Rb2PdSSe (Cm)

This crystal was derived from Rb2PdSSe (Imm2) by rearranging the S and Se atoms into a pattern of space group Cm.

VASP relaxed the cell in HSE06, with PBE PAW potentials (S, Se, Rb_sv, Pd), a 450 eV cutoff, Gaussian smearing of 0.02 eV, 25% exact exchange screened at 0.2 1/Å, and energies, forces and stresses corrected to twice the k-points along each axis by r2SCAN's change. A copy was also relaxed with r2SCAN (VASP) and the machine-learned potential PET-MAD-S 1.6.

Computing times, on virtual CPUs of a shared Intel Xeon server
Method | k-points | One run
HSE06 (VASP) | 2×2×2 | 16 min on 16 CPUs
r2SCAN (VASP) | 3×3×3 | 5.8 min on 6 CPUs
HLE17 (VASP) | 3×3×3 | 15 min on 2 CPUs
PET-MAD-S 1.6 | n/a | under 1 s on 1 CPU
One run is the wall time to compute the 20-atom cell from scratch, at fixed geometry with those k-points, plus any analysis of its bands, orbitals and charges, which differs between methods. Semilocal runs correct the energies, forces and stresses of HSE06 (VASP) for a coarse k-mesh, and a single run's time leaves them out.

The formation energy's elemental references include the S8 molecule. The HSE06 k-mesh is coarse, which can put its gap about 0.05 eV off.

Monoclinic, Cm (No. 8), with a = 13.481 Å, b = 10.058 Å, c = 8.410 Å, β = 97.7°
S 2a (0.4429, 0, 0.174), 2a (0.6946, 0, 0.424), 2a (0.9423, 0, 0.672), 2a (0.0426, 0, 0.363)
Se 2a (0.1887, 0, 0.926), 2a (0.7970, 0, 0.110), 2a (0.2968, 0, 0.609), 2a (0.5492, 0, 0.860)
Rb 4b (0.4933, 0.3072, 0.017), 4b (0.2436, 0.1911, 0.267), 4b (0.4981, 0.1928, 0.508), 4b (0.2482, 0.3104, 0.758)
Pd 2a (0.8700, 0, 0.397), 2a (0.1141, 0, 0.638), 2a (0.3702, 0, 0.898), 2a (0.6184, 0, 0.149)

Property | HSE06 | r2SCAN | PET-MAD-S 1.6
Band gap (eV) | 2.09 | 1.20 | n/a
Formation energy (eV/atom) | −1.019 | −1.054 | −1.065
Volume per atom (Å³) | 28.25 | 28.08 | 27.86
Bulk modulus (GPa) | n/a | n/a | 33

In HSE06 the gap is indirect.

At 0 K, PET-MAD-S 1.6 finds no imaginary vibration at the zone centre.